Orthorhombic Ba2Au from first principles

The starting structure is a calculated one from the Open Quantum Materials Database.

How was it computed?
r2SCAN: meta-GGA DFT (our DFT code), gave the structure
PBEsol: plane-wave DFT (our DFT code), relaxed for itself

Computing times, on virtual CPUs of a shared AMD EPYC server
Method | k-points | One run
r2SCAN (our DFT code) | 7×9×9 | 1.8 min on 1 CPU
r2SCAN (VASP) | 7×9×9 | not given
PBEsol (our DFT code) | 7×9×9 | 55 s on 1 CPU
LAK (VASP) | 7×9×9 | not given
MS-B86bl (VASP) | 7×9×9 | not given
HSE06 (our DFT code) | 6×7×7 | 93 s on 4 CPUs
HISS (our DFT code) | 6×7×7 | 88 s on 4 CPUs
One run is the wall time to compute the 3-atom cell from scratch, at fixed geometry with those k-points, plus any analysis of its bands, orbitals and charges, which differs between methods.

The plasma energy is the unscreened one, from the bands' slopes on the Fermi surface, which was sampled on a fine grid of its own, and not on the k-mesh. It is not the plasmon's energy, which is shifted by transitions between bands. Among metals that have been measured, Drude fits to optical data mostly come within 10% of such values for simple and noble metals. They are up to about 40% lower for transition metals and their compounds, and lower still for strongly correlated ones. The mean over directions is a root mean square. Spin-orbit coupling can matter with Au: in tests on metals with 5d elements, it lowered the plasma energy by 5% typically and 17% at most. The product ρλ of resistivity and mean free path follows from the Fermi surface alone, which was sampled on a fine grid of its own, and not on the k-mesh. It assumes one mean free path λ for all electrons, and gives neither ρ nor λ by itself. The smaller it is, the less resistivity a thin film's or wire's surfaces add. As a guide to real films it is rough: among metals that have been measured, fits to resistivity against thickness match it for some, and are larger for most, at times tenfold. The mean over directions is a harmonic one. Spin-orbit coupling can matter with Au: in tests on W and Pt, it raised ρλ by 10 to 25%.

Where are the atoms?
{"space_group": "Amm2 (No. 38)", "abc_angstrom": [5.072, 4.315, 12.196], "angles": [90, 90, 90], "sites": [["Ba", "2a", 0, 0, 0.0013], ["Ba", "2b", 0.5, 0, 0.2584], ["Au", "2a", 0, 0, 0.7216]]}

What is known of its stability?
At 0 K, the machine-learned potential PET-OMat-S finds a vibration that is very soft or unstable.

What does the calculation predict?
Property | r2SCAN | PBEsol
Formation energy (eV/atom) | −0.527 | −0.445
Volume per atom (Å³) | 44.49 | 41.87
Drude plasma energy (mean over directions), in eV | 2.91 | 2.94
Resistivity times mean free path, ρλ (mean over directions), in 10⁻¹⁶ Ω m² | 26.6 | 25.4

It has no band gap in r2SCAN. It has none in HSE06 or HISS either.